Relaxed structures: In3Al4AsBi6

A uniaxial stress strained In3Al4AsBi6 along [0001]. Positive strain is tensile. Indices refer to the conventional cell of the ordered crystal (R3m). The atoms and the rest of the lattice relaxed, so that the only stress is the imposed one.

In3Al4AsBi6 (R3m), relaxed in GAM (VASP):
{"group": "R3m", "cell": {"a": 4.71, "c": 80.725}, "sites": [["Al", "3a", 0, 0, 0.2868], ["Al", "3a", 0, 0, 0.4261], ["Al", "3a", 0, 0, 0.7129], ["Al", "3a", 0, 0, 0.9999], ["As", "3a", 0, 0, 0.8946], ["Bi", "3a", 0, 0, 0.0351], ["Bi", "3a", 0, 0, 0.1797], ["Bi", "3a", 0, 0, 0.322], ["Bi", "3a", 0, 0, 0.4612], ["Bi", "3a", 0, 0, 0.6091], ["Bi", "3a", 0, 0, 0.7482], ["In", "3a", 0, 0, 0.1423], ["In", "3a", 0, 0, 0.5713], ["In", "3a", 0, 0, 0.8609]]}

In3Al4AsBi6 (R3m), -0.8% uniaxial strain along [0001], relaxed in r2SCAN (VASP):
{"group": "R3m", "cell": {"a": 4.56, "c": 77.571}, "sites": [["Al", "3a", 0, 0, 0.2863], ["Al", "3a", 0, 0, 0.4265], ["Al", "3a", 0, 0, 0.7131], ["Al", "3a", 0, 0, 0.9997], ["As", "3a", 0, 0, 0.8946], ["Bi", "3a", 0, 0, 0.0352], ["Bi", "3a", 0, 0, 0.1797], ["Bi", "3a", 0, 0, 0.3218], ["Bi", "3a", 0, 0, 0.4617], ["Bi", "3a", 0, 0, 0.6085], ["Bi", "3a", 0, 0, 0.7486], ["In", "3a", 0, 0, 0.1426], ["In", "3a", 0, 0, 0.5709], ["In", "3a", 0, 0, 0.8606]]}

In3Al4AsBi6 (R3m), -0.8% uniaxial strain along [0001], relaxed in PBEsol (VASP):
{"group": "R3m", "cell": {"a": 4.548, "c": 77.296}, "sites": [["Al", "3a", 0, 0, 0.0004], ["Al", "3a", 0, 0, 0.287], ["Al", "3a", 0, 0, 0.5736], ["Al", "3a", 0, 0, 0.7138], ["As", "3a", 0, 0, 0.1052], ["Bi", "3a", 0, 0, 0.2514], ["Bi", "3a", 0, 0, 0.3915], ["Bi", "3a", 0, 0, 0.5382], ["Bi", "3a", 0, 0, 0.6782], ["Bi", "3a", 0, 0, 0.8202], ["Bi", "3a", 0, 0, 0.9648], ["In", "3a", 0, 0, 0.1392], ["In", "3a", 0, 0, 0.4291], ["In", "3a", 0, 0, 0.8573]]}

In3Al4AsBi6 (R3m), -0.8% uniaxial strain along [0001], relaxed in GAM (VASP):
{"group": "R3m", "cell": {"a": 4.718, "c": 80.074}, "sites": [["Al", "3a", 0, 0, 0.0002], ["Al", "3a", 0, 0, 0.2871], ["Al", "3a", 0, 0, 0.574], ["Al", "3a", 0, 0, 0.7133], ["As", "3a", 0, 0, 0.1053], ["Bi", "3a", 0, 0, 0.2518], ["Bi", "3a", 0, 0, 0.3908], ["Bi", "3a", 0, 0, 0.5388], ["Bi", "3a", 0, 0, 0.6779], ["Bi", "3a", 0, 0, 0.8203], ["Bi", "3a", 0, 0, 0.9648], ["In", "3a", 0, 0, 0.1391], ["In", "3a", 0, 0, 0.4288], ["In", "3a", 0, 0, 0.8578]]}

In3Al4AsBi6 (R3m), +0.8% uniaxial strain along [0001], relaxed in r2SCAN (VASP):
{"group": "R3m", "cell": {"a": 4.544, "c": 78.822}, "sites": [["Al", "3a", 0, 0, 0.2865], ["Al", "3a", 0, 0, 0.4266], ["Al", "3a", 0, 0, 0.7132], ["Al", "3a", 0, 0, 0.9999], ["As", "3a", 0, 0, 0.8944], ["Bi", "3a", 0, 0, 0.035], ["Bi", "3a", 0, 0, 0.1796], ["Bi", "3a", 0, 0, 0.3217], ["Bi", "3a", 0, 0, 0.4616], ["Bi", "3a", 0, 0, 0.6084], ["Bi", "3a", 0, 0, 0.7484], ["In", "3a", 0, 0, 0.1427], ["In", "3a", 0, 0, 0.5711], ["In", "3a", 0, 0, 0.8607]]}

In3Al4AsBi6 (R3m), +0.8% uniaxial strain along [0001], relaxed in PBEsol (VASP):
{"group": "R3m", "cell": {"a": 4.529, "c": 78.543}, "sites": [["Al", "3a", 0, 0, 0.0002], ["Al", "3a", 0, 0, 0.2868], ["Al", "3a", 0, 0, 0.5734], ["Al", "3a", 0, 0, 0.7136], ["As", "3a", 0, 0, 0.1054], ["Bi", "3a", 0, 0, 0.2516], ["Bi", "3a", 0, 0, 0.3917], ["Bi", "3a", 0, 0, 0.5383], ["Bi", "3a", 0, 0, 0.6784], ["Bi", "3a", 0, 0, 0.8204], ["Bi", "3a", 0, 0, 0.965], ["In", "3a", 0, 0, 0.1391], ["In", "3a", 0, 0, 0.429], ["In", "3a", 0, 0, 0.8572]]}

In3Al4AsBi6 (R3m), +0.8% uniaxial strain along [0001], relaxed in GAM (VASP):
{"group": "R3m", "cell": {"a": 4.702, "c": 81.366}, "sites": [["Al", "3a", 0, 0, 0.0001], ["Al", "3a", 0, 0, 0.287], ["Al", "3a", 0, 0, 0.5738], ["Al", "3a", 0, 0, 0.7132], ["As", "3a", 0, 0, 0.1054], ["Bi", "3a", 0, 0, 0.2519], ["Bi", "3a", 0, 0, 0.3909], ["Bi", "3a", 0, 0, 0.5389], ["Bi", "3a", 0, 0, 0.6781], ["Bi", "3a", 0, 0, 0.8204], ["Bi", "3a", 0, 0, 0.965], ["In", "3a", 0, 0, 0.139], ["In", "3a", 0, 0, 0.4287], ["In", "3a", 0, 0, 0.8577]]}

In3Al4AsBi6 (R3m), +1.6% uniaxial strain along [0001], relaxed in r2SCAN (VASP):
{"group": "R3m", "cell": {"a": 4.536, "c": 79.448}, "sites": [["Al", "3a", 0, 0, 0.2866], ["Al", "3a", 0, 0, 0.4267], ["Al", "3a", 0, 0, 0.7133], ["Al", "3a", 0, 0, 0], ["As", "3a", 0, 0, 0.8943], ["Bi", "3a", 0, 0, 0.035], ["Bi", "3a", 0, 0, 0.1795], ["Bi", "3a", 0, 0, 0.3216], ["Bi", "3a", 0, 0, 0.4616], ["Bi", "3a", 0, 0, 0.6084], ["Bi", "3a", 0, 0, 0.7484], ["In", "3a", 0, 0, 0.1428], ["In", "3a", 0, 0, 0.5711], ["In", "3a", 0, 0, 0.8608]]}

In3Al4AsBi6 (R3m), +1.6% uniaxial strain along [0001], relaxed in PBEsol (VASP):
{"group": "R3m", "cell": {"a": 4.521, "c": 79.166}, "sites": [["Al", "3a", 0, 0, 0.2865], ["Al", "3a", 0, 0, 0.4267], ["Al", "3a", 0, 0, 0.7133], ["Al", "3a", 0, 0, 0.9999], ["As", "3a", 0, 0, 0.8945], ["Bi", "3a", 0, 0, 0.0349], ["Bi", "3a", 0, 0, 0.1796], ["Bi", "3a", 0, 0, 0.3215], ["Bi", "3a", 0, 0, 0.4616], ["Bi", "3a", 0, 0, 0.6082], ["Bi", "3a", 0, 0, 0.7484], ["In", "3a", 0, 0, 0.1429], ["In", "3a", 0, 0, 0.5711], ["In", "3a", 0, 0, 0.861]]}

In3Al4AsBi6 (R3m), +1.6% uniaxial strain along [0001], relaxed in GAM (VASP):
{"group": "R3m", "cell": {"a": 4.694, "c": 82.012}, "sites": [["Al", "3a", 0, 0, 0], ["Al", "3a", 0, 0, 0.2869], ["Al", "3a", 0, 0, 0.5738], ["Al", "3a", 0, 0, 0.7131], ["As", "3a", 0, 0, 0.1055], ["Bi", "3a", 0, 0, 0.2519], ["Bi", "3a", 0, 0, 0.391], ["Bi", "3a", 0, 0, 0.539], ["Bi", "3a", 0, 0, 0.6781], ["Bi", "3a", 0, 0, 0.8205], ["Bi", "3a", 0, 0, 0.9651], ["In", "3a", 0, 0, 0.1389], ["In", "3a", 0, 0, 0.4286], ["In", "3a", 0, 0, 0.8576]]}

In3Al4AsBi6 (R3m), +1.6% uniaxial strain along [0001], other dimensions held, relaxed in r2SCAN (VASP):
{"group": "R3m", "cell": {"a": 4.552, "c": 79.448}, "sites": [["Al", "3a", 0, 0, 0.0001], ["Al", "3a", 0, 0, 0.2867], ["Al", "3a", 0, 0, 0.5733], ["Al", "3a", 0, 0, 0.7134], ["As", "3a", 0, 0, 0.1057], ["Bi", "3a", 0, 0, 0.2516], ["Bi", "3a", 0, 0, 0.3916], ["Bi", "3a", 0, 0, 0.5384], ["Bi", "3a", 0, 0, 0.6783], ["Bi", "3a", 0, 0, 0.8204], ["Bi", "3a", 0, 0, 0.965], ["In", "3a", 0, 0, 0.1393], ["In", "3a", 0, 0, 0.4289], ["In", "3a", 0, 0, 0.8573]]}

In3Al4AsBi6 (R3m), +1.6% uniaxial strain along [0001], other dimensions held, relaxed in PBEsol (VASP):
{"group": "R3m", "cell": {"a": 4.538, "c": 79.166}, "sites": [["Al", "3a", 0, 0, 0.2864], ["Al", "3a", 0, 0, 0.4267], ["Al", "3a", 0, 0, 0.7133], ["Al", "3a", 0, 0, 0.9998], ["As", "3a", 0, 0, 0.8945], ["Bi", "3a", 0, 0, 0.035], ["Bi", "3a", 0, 0, 0.1796], ["Bi", "3a", 0, 0, 0.3216], ["Bi", "3a", 0, 0, 0.4617], ["Bi", "3a", 0, 0, 0.6083], ["Bi", "3a", 0, 0, 0.7484], ["In", "3a", 0, 0, 0.1429], ["In", "3a", 0, 0, 0.571], ["In", "3a", 0, 0, 0.8609]]}

In3Al4AsBi6 (R3m), +1.6% uniaxial strain along [0001], other dimensions held, relaxed in GAM (VASP):
{"group": "R3m", "cell": {"a": 4.71, "c": 82.012}, "sites": [["Al", "3a", 0, 0, 0], ["Al", "3a", 0, 0, 0.2869], ["Al", "3a", 0, 0, 0.5738], ["Al", "3a", 0, 0, 0.7131], ["As", "3a", 0, 0, 0.1055], ["Bi", "3a", 0, 0, 0.2519], ["Bi", "3a", 0, 0, 0.391], ["Bi", "3a", 0, 0, 0.5389], ["Bi", "3a", 0, 0, 0.6781], ["Bi", "3a", 0, 0, 0.8204], ["Bi", "3a", 0, 0, 0.965], ["In", "3a", 0, 0, 0.139], ["In", "3a", 0, 0, 0.4286], ["In", "3a", 0, 0, 0.8577]]}
